Relaxed structures: Fe2Co

In Fe2Co, every Fe atom was replaced by Mn, Cu or Ru. Each began in the structure of Fe2Co, and the atoms and the lattice relaxed within its symmetry.

Fe2Co (P-3m1), spin-polarized, relaxed in LDA (VASP):
{"group": "P-3m1", "cell": {"a": 3.914, "c": 4.79}, "sites": [["Co", "2d", "1/3", "2/3", 0.6657], ["Fe", "1a", 0, 0, 0], ["Fe", "1b", 0, 0, 0.5], ["Fe", "2d", "1/3", "2/3", 0.1661]]}

Fe2Co (P-3m1), spin-polarized, relaxed in optPBE-vdW (VASP):
{"group": "P-3m1", "cell": {"a": 4.032, "c": 4.934}, "sites": [["Co", "2d", "1/3", "2/3", 0.6658], ["Fe", "1a", 0, 0, 0], ["Fe", "1b", 0, 0, 0.5], ["Fe", "2d", "1/3", "2/3", 0.1666]]}

Fe2Co (P-3m1), spin-polarized, relaxed in HSE12 (our DFT code):
{"group": "P-3m1", "cell": {"a": 4.059, "c": 5.136}, "sites": [["Co", "2d", "1/3", "2/3", 0.6698], ["Fe", "1a", 0, 0, 0], ["Fe", "1b", 0, 0, 0.5], ["Fe", "2d", "1/3", "2/3", 0.1767]]}

Mn2Co (P-3m1), spin-polarized, relaxed in optPBE-vdW (VASP) (doubtful):
{"group": "P-3m1", "cell": {"a": 4.052, "c": 4.968}, "sites": [["Co", "2d", "1/3", "2/3", 0.669], ["Mn", "1a", 0, 0, 0], ["Mn", "1b", 0, 0, 0.5], ["Mn", "2d", "1/3", "2/3", 0.1695]]}

Mn2Co (P-3m1), spin-polarized, relaxed in r2SCAN (our DFT code) (doubtful):
{"group": "P-3m1", "cell": {"a": 4.134, "c": 5.168}, "sites": [["Co", "2d", "1/3", "2/3", 0.6791], ["Mn", "1a", 0, 0, 0], ["Mn", "1b", 0, 0, 0.5], ["Mn", "2d", "1/3", "2/3", 0.1955]]}

Cu2Co (P-3m1), spin-polarized, unstable to distortion according to a learned potential, relaxed in PBEsol (our DFT code):
{"group": "P-3m1", "cell": {"a": 3.974, "c": 4.86}, "sites": [["Co", "2d", "1/3", "2/3", 0.646], ["Cu", "1a", 0, 0, 0], ["Cu", "1b", 0, 0, 0.5], ["Cu", "2d", "1/3", "2/3", 0.1518]]}

Cu2Co (P-3m1), spin-polarized, unstable to distortion according to a learned potential, relaxed in LDA (VASP):
{"group": "P-3m1", "cell": {"a": 3.925, "c": 4.804}, "sites": [["Co", "2d", "1/3", "2/3", 0.6478], ["Cu", "1a", 0, 0, 0], ["Cu", "1b", 0, 0, 0.5], ["Cu", "2d", "1/3", "2/3", 0.1535]]}

Cu2Co (P-3m1), spin-polarized, unstable to distortion according to a learned potential, relaxed in optPBE-vdW (VASP):
{"group": "P-3m1", "cell": {"a": 4.063, "c": 4.961}, "sites": [["Co", "2d", "1/3", "2/3", 0.6426], ["Cu", "1a", 0, 0, 0], ["Cu", "1b", 0, 0, 0.5], ["Cu", "2d", "1/3", "2/3", 0.1498]]}

Cu2Co (P-3m1), spin-polarized, unstable to distortion according to a learned potential, relaxed in r2SCAN (our DFT code) (doubtful):
{"group": "P-3m1", "cell": {"a": 4.04, "c": 4.858}, "sites": [["Co", "2d", "1/3", "2/3", 0.6365], ["Cu", "1a", 0, 0, 0], ["Cu", "1b", 0, 0, 0.5], ["Cu", "2d", "1/3", "2/3", 0.1437]]}

Cu2Co (P-3m1), spin-polarized, unstable to distortion according to a learned potential, relaxed in HSE12 (our DFT code) (doubtful):
{"group": "P-3m1", "cell": {"a": 4.19, "c": 4.946}, "sites": [["Co", "2d", "1/3", "2/3", 0.6458], ["Cu", "1a", 0, 0, 0], ["Cu", "1b", 0, 0, 0.5], ["Cu", "2d", "1/3", "2/3", 0.1486]]}

Cu2Co (P-3m1), spin-polarized, unstable to distortion according to a learned potential, relaxed in HSE06 (our DFT code) (doubtful):
{"group": "P-3m1", "cell": {"a": 4.175, "c": 4.935}, "sites": [["Co", "2d", "1/3", "2/3", 0.6439], ["Cu", "1a", 0, 0, 0], ["Cu", "1b", 0, 0, 0.5], ["Cu", "2d", "1/3", "2/3", 0.1478]]}

Ru2Co (P63/mmc), spin-polarized, relaxed in PBEsol (our DFT code):
{"group": "P6_3/mmc", "cell": {"a": 4.094, "c": 5.144}, "sites": [["Co", "2d", "1/3", "2/3", 0.75], ["Ru", "2a", 0, 0, 0], ["Ru", "2c", "1/3", "2/3", 0.25]]}

Ru2Co (P63/mmc), spin-polarized, relaxed in optPBE-vdW (VASP):
{"group": "P6_3/mmc", "cell": {"a": 4.158, "c": 5.217}, "sites": [["Co", "2d", "1/3", "2/3", 0.75], ["Ru", "2a", 0, 0, 0], ["Ru", "2c", "1/3", "2/3", 0.25]]}

Ru2Co (P63/mmc), spin-polarized, relaxed in r2SCAN (our DFT code) (doubtful):
{"group": "P6_3/mmc", "cell": {"a": 4.162, "c": 5.133}, "sites": [["Co", "2d", "1/3", "2/3", 0.75], ["Ru", "2a", 0, 0, 0], ["Ru", "2c", "1/3", "2/3", 0.25]]}

Ru2Co (P63/mmc), held on the lattice of Fe2Co, spin-polarized, relaxed in PBEsol (our DFT code):
{"group": "P6_3/mmc", "cell": {"a": 3.966, "c": 4.852}, "sites": [["Co", "2d", "1/3", "2/3", 0.75], ["Ru", "2a", 0, 0, 0], ["Ru", "2c", "1/3", "2/3", 0.25]]}

Ru2Co (P63/mmc), held on the lattice of Fe2Co, spin-polarized, relaxed in optPBE-vdW (VASP):
{"group": "P6_3/mmc", "cell": {"a": 4.032, "c": 4.934}, "sites": [["Co", "2d", "1/3", "2/3", 0.75], ["Ru", "2a", 0, 0, 0], ["Ru", "2c", "1/3", "2/3", 0.25]]}

Ru2Co (P63/mmc), held on the lattice of Fe2Co, spin-polarized, relaxed in r2SCAN (our DFT code) (doubtful):
{"group": "P6_3/mmc", "cell": {"a": 4.009, "c": 4.924}, "sites": [["Co", "2d", "1/3", "2/3", 0.75], ["Ru", "2a", 0, 0, 0], ["Ru", "2c", "1/3", "2/3", 0.25]]}
